Relaxed structures from a DFT study of interstitial Cu in MoTe2 (P63/mmc)

They can include metastable forms and reference structures, such as a clean host or a free molecule. Learned potentials proposed many of the starting structures, and made any amorphous part.

A periodic cell (CuMo18Te36, charge -1), relaxed in HSE06 with forces of up to 0.11 eV/Å left:
55
Lattice="10.6266 0 0 5.3133 9.2029 0 0 0 14.1809" pbc="T T T"
Cu 15.929 9.195 0.003
Te 1.764 1.02 1.802
Te 5.32 1.038 1.796
Te 8.867 1.022 1.803
Te 3.556 4.091 1.804
Te 7.077 4.091 1.825
Te 10.625 4.096 1.797
Te 5.309 7.176 1.8
Te 8.849 7.162 1.801
Te 12.396 7.166 1.819
Mo 7.071 2.042 3.599
Mo 3.565 2.053 3.591
Mo 10.624 2.053 3.578
Mo 5.305 5.108 3.602
Mo 8.861 5.115 3.578
Mo 12.401 5.092 3.573
Mo 7.082 8.179 3.581
Mo 10.605 8.203 3.574
Mo 14.172 8.187 3.586
Te 1.777 1.031 5.344
Te 12.385 7.157 5.336
Te 5.316 1.027 5.367
Te 8.864 1.031 5.357
Te 3.55 4.092 5.364
Te 7.088 4.096 5.358
Te 10.629 4.098 5.353
Te 5.32 7.165 5.36
Te 8.86 7.158 5.354
Te 3.555 2.047 8.838
Te 7.081 2.046 8.821
Te 10.621 2.036 8.815
Te 5.311 5.107 8.821
Te 8.851 5.108 8.817
Te 12.389 5.109 8.81
Te 7.076 8.173 8.818
Te 10.624 8.176 8.809
Te 14.164 8.173 8.831
Mo 1.768 1.016 10.589
Mo 5.335 1.001 10.6
Mo 8.858 1.024 10.595
Mo 3.539 4.112 10.601
Mo 7.078 4.089 10.596
Mo 10.633 4.093 10.572
Mo 12.375 7.147 10.583
Mo 5.316 7.151 10.597
Mo 8.868 7.162 10.575
Te 8.862 5.112 12.348
Te 3.545 2.038 12.354
Te 7.091 2.044 12.373
Te 10.632 2.026 12.376
Te 5.314 5.108 12.376
Te 12.382 5.108 12.37
Te 7.075 8.183 12.37
Te 10.62 8.165 12.377
Te 14.172 8.182 12.37

A periodic cell (CuMo18Te36, charge -1, net moment 2 μB), relaxed in HSE06:
55
Lattice="10.6266 0 0 5.3133 9.2029 0 0 0 14.1809" pbc="T T T"
Te 10.633 4.198 1.679
Te 8.952 7.111 1.677
Te 12.322 7.114 1.675
Te 5.317 1.009 1.822
Te 1.883 1.09 1.762
Te 8.742 1.092 1.751
Te 3.531 4.1 1.823
Te 7.12 4.111 1.827
Te 5.313 7.024 1.752
Cu 0.002 0.001 2.913
Mo 10.611 2.354 3.538
Mo 7.342 8.006 3.537
Mo 13.907 8.025 3.541
Mo 3.57 2.061 3.582
Mo 7.06 2.065 3.583
Mo 5.318 5.078 3.584
Mo 8.944 5.163 3.563
Mo 12.327 5.156 3.561
Mo 10.63 8.097 3.559
Te 1.733 1 5.229
Te 8.89 1.008 5.239
Te 5.316 7.192 5.24
Te 5.317 0.998 5.332
Te 3.52 4.105 5.335
Te 7.125 4.113 5.335
Te 10.636 4.168 5.428
Te 8.926 7.128 5.429
Te 12.342 7.126 5.433
Te 3.54 2.042 8.84
Te 7.084 2.043 8.84
Te 5.312 5.113 8.839
Te 7.082 8.181 8.849
Te 10.626 2.042 8.852
Te 8.852 5.114 8.853
Te 12.399 5.114 8.851
Te 10.626 8.181 8.856
Te 14.17 8.183 8.852
Mo 1.777 1.027 10.624
Mo 5.316 1.031 10.619
Mo 8.854 1.03 10.626
Mo 3.548 4.09 10.617
Mo 7.082 4.089 10.617
Mo 10.631 4.092 10.622
Mo 5.318 7.157 10.623
Mo 8.855 7.164 10.626
Mo 12.404 7.161 10.625
Te 3.544 2.047 12.395
Te 7.078 2.048 12.397
Te 10.626 2.046 12.397
Te 5.312 5.107 12.393
Te 8.85 5.108 12.391
Te 12.402 5.109 12.39
Te 7.081 8.181 12.398
Te 10.628 8.183 12.393
Te 14.171 8.18 12.396

A periodic cell (CuMo18Te36, charge +1), relaxed in DD-RSH-CAM:
55
Lattice="10.6266 0 0 5.3133 9.2029 0 0 0 14.1809" pbc="T T T"
Cu 3.529 2.036 0.53
Te 1.643 0.951 1.827
Te 5.437 0.961 1.821
Te 8.855 1.029 1.816
Te 7.099 4.1 1.81
Te 10.619 4.098 1.807
Te 3.548 4.229 1.819
Te 5.317 7.156 1.815
Te 8.857 7.15 1.807
Te 12.399 7.159 1.809
Mo 3.536 2.04 3.498
Mo 7.103 2.064 3.601
Mo 10.598 2.063 3.603
Mo 5.339 5.118 3.599
Mo 8.857 5.114 3.588
Mo 12.37 5.123 3.593
Mo 7.085 8.145 3.602
Mo 10.623 8.15 3.594
Mo 14.163 8.176 3.593
Te 1.796 1.037 5.327
Te 5.288 1.037 5.323
Te 3.542 4.062 5.322
Te 8.853 1.022 5.38
Te 7.098 4.1 5.381
Te 10.624 4.099 5.381
Te 5.311 7.156 5.38
Te 8.861 7.153 5.381
Te 12.399 7.158 5.38
Te 7.095 2.047 8.81
Te 10.613 2.045 8.81
Te 5.322 5.119 8.809
Te 12.387 5.121 8.808
Te 7.078 8.167 8.809
Te 10.63 8.166 8.808
Te 3.543 2.045 8.851
Te 8.856 5.113 8.854
Te 14.166 8.177 8.852
Mo 1.722 0.994 10.584
Mo 5.37 0.991 10.586
Mo 8.858 1.048 10.606
Mo 7.067 4.081 10.604
Mo 10.654 4.079 10.604
Mo 3.543 4.157 10.586
Mo 5.336 7.147 10.606
Mo 12.378 7.147 10.605
Mo 8.859 7.189 10.604
Te 3.542 2.044 12.227
Te 7.087 2.042 12.388
Te 10.624 2.039 12.387
Te 5.314 5.115 12.388
Te 8.856 5.112 12.361
Te 12.395 5.117 12.392
Te 7.078 8.178 12.388
Te 10.63 8.174 12.392
Te 14.166 8.177 12.365

A periodic cell (CuMo18Te36, net moment 1 μB), relaxed in DD-RSH-CAM:
55
Lattice="10.6266 0 0 5.3133 9.2029 0 0 0 14.1809" pbc="T T T"
Cu 3.476 2.004 0.558
Te 5.427 0.964 1.823
Te 8.855 1.031 1.834
Te 7.118 4.109 1.812
Te 10.626 4.147 1.756
Te 3.545 4.218 1.823
Te 5.318 7.148 1.828
Te 8.9 7.134 1.762
Te 12.387 7.152 1.778
Te 1.599 0.926 1.881
Mo 3.53 2.038 3.499
Mo 7.093 2.082 3.596
Mo 10.563 2.207 3.595
Mo 5.35 5.1 3.594
Mo 8.899 5.136 3.583
Mo 12.352 5.139 3.587
Mo 7.178 8.044 3.594
Mo 10.63 8.131 3.588
Mo 14.104 8.134 3.585
Te 1.745 1.01 5.274
Te 5.284 1.036 5.309
Te 8.857 1.021 5.348
Te 3.535 4.059 5.307
Te 7.117 4.109 5.37
Te 10.63 4.149 5.419
Te 8.903 7.137 5.413
Te 5.311 7.152 5.354
Te 12.39 7.152 5.396
Te 7.093 2.047 8.811
Te 10.615 2.045 8.81
Te 5.321 5.117 8.81
Te 12.393 5.121 8.812
Te 7.079 8.169 8.809
Te 10.632 8.171 8.813
Te 3.542 2.043 8.854
Te 8.856 5.113 8.86
Te 14.169 8.18 8.855
Mo 1.723 0.995 10.589
Mo 5.368 0.994 10.595
Mo 8.858 1.053 10.61
Mo 7.064 4.078 10.607
Mo 10.658 4.077 10.607
Mo 3.545 4.153 10.594
Mo 5.34 7.144 10.608
Mo 12.38 7.148 10.608
Mo 8.859 7.194 10.607
Te 3.538 2.042 12.248
Te 7.087 2.043 12.396
Te 10.625 2.04 12.393
Te 5.315 5.115 12.395
Te 8.856 5.112 12.36
Te 12.397 5.118 12.395
Te 7.079 8.179 12.393
Te 10.633 8.175 12.396
Te 14.17 8.178 12.366

A periodic cell (CuMo18Te36, charge -1), relaxed in DD-RSH-CAM:
55
Lattice="10.6266 0 0 5.3133 9.2029 0 0 0 14.1809" pbc="T T T"
Cu 15.931 9.197 0.001
Te 1.773 1.027 1.812
Te 5.32 1.039 1.792
Te 8.859 1.025 1.814
Te 3.557 4.094 1.799
Te 7.078 4.091 1.821
Te 10.626 4.094 1.794
Te 5.309 7.17 1.81
Te 8.849 7.161 1.798
Te 12.395 7.165 1.817
Mo 7.07 2.042 3.6
Mo 3.567 2.056 3.592
Mo 10.622 2.053 3.583
Mo 5.304 5.107 3.602
Mo 8.864 5.114 3.578
Mo 12.399 5.09 3.574
Mo 7.084 8.179 3.586
Mo 10.605 8.203 3.575
Mo 14.17 8.186 3.591
Te 12.384 7.155 5.341
Te 1.778 1.032 5.352
Te 5.317 1.029 5.37
Te 8.862 1.03 5.366
Te 3.55 4.094 5.367
Te 7.088 4.096 5.36
Te 10.628 4.097 5.358
Te 5.32 7.165 5.369
Te 8.861 7.157 5.358
Te 3.556 2.048 8.833
Te 7.079 2.046 8.816
Te 10.62 2.038 8.805
Te 5.311 5.106 8.816
Te 8.851 5.107 8.814
Te 12.389 5.108 8.807
Te 7.078 8.173 8.808
Te 10.623 8.174 8.804
Te 14.162 8.171 8.822
Mo 1.77 1.017 10.583
Mo 5.336 1 10.599
Mo 8.856 1.025 10.588
Mo 3.541 4.113 10.601
Mo 7.076 4.089 10.597
Mo 10.635 4.095 10.573
Mo 12.372 7.146 10.582
Mo 5.318 7.151 10.591
Mo 8.869 7.161 10.574
Te 3.545 2.038 12.357
Te 7.091 2.042 12.376
Te 10.631 2.032 12.366
Te 5.314 5.11 12.381
Te 8.861 5.112 12.354
Te 12.382 5.108 12.376
Te 7.081 8.179 12.361
Te 10.62 8.164 12.382
Te 14.165 8.176 12.36

A periodic cell (CuMo18Te36, charge -1, net moment 2 μB), relaxed in DD-RSH-CAM:
55
Lattice="10.6266 0 0 5.3133 9.2029 0 0 0 14.1809" pbc="T T T"
Te 8.731 1.097 1.746
Te 10.636 4.201 1.673
Te 5.314 7.011 1.747
Te 8.955 7.113 1.671
Te 12.318 7.113 1.668
Te 5.316 1.016 1.815
Te 1.892 1.093 1.752
Te 3.534 4.099 1.817
Te 7.12 4.112 1.821
Cu 0.002 0.001 2.902
Mo 10.605 2.354 3.537
Mo 7.339 8 3.537
Mo 13.907 8.023 3.54
Mo 3.569 2.061 3.581
Mo 7.055 2.068 3.581
Mo 5.319 5.072 3.583
Mo 8.944 5.163 3.562
Mo 12.336 5.153 3.561
Mo 10.631 8.108 3.559
Te 1.733 1 5.233
Te 8.884 1.008 5.244
Te 5.315 7.185 5.246
Te 5.317 1.004 5.34
Te 3.525 4.104 5.342
Te 7.127 4.114 5.338
Te 10.638 4.172 5.432
Te 8.931 7.128 5.433
Te 12.337 7.125 5.438
Te 3.538 2.042 8.839
Te 7.084 2.042 8.839
Te 10.625 2.042 8.848
Te 5.311 5.113 8.839
Te 7.082 8.181 8.847
Te 14.17 8.183 8.85
Te 8.852 5.112 8.852
Te 12.399 5.113 8.85
Te 10.626 8.181 8.854
Mo 1.776 1.026 10.625
Mo 5.316 1.031 10.62
Mo 8.855 1.03 10.627
Mo 3.548 4.09 10.618
Mo 7.082 4.089 10.618
Mo 10.63 4.092 10.624
Mo 5.318 7.158 10.624
Mo 8.855 7.163 10.626
Mo 12.404 7.162 10.626
Te 3.544 2.046 12.399
Te 7.078 2.047 12.401
Te 10.626 2.045 12.402
Te 5.311 5.107 12.398
Te 8.849 5.108 12.395
Te 12.402 5.109 12.395
Te 7.082 8.18 12.402
Te 10.627 8.184 12.396
Te 14.171 8.181 12.401
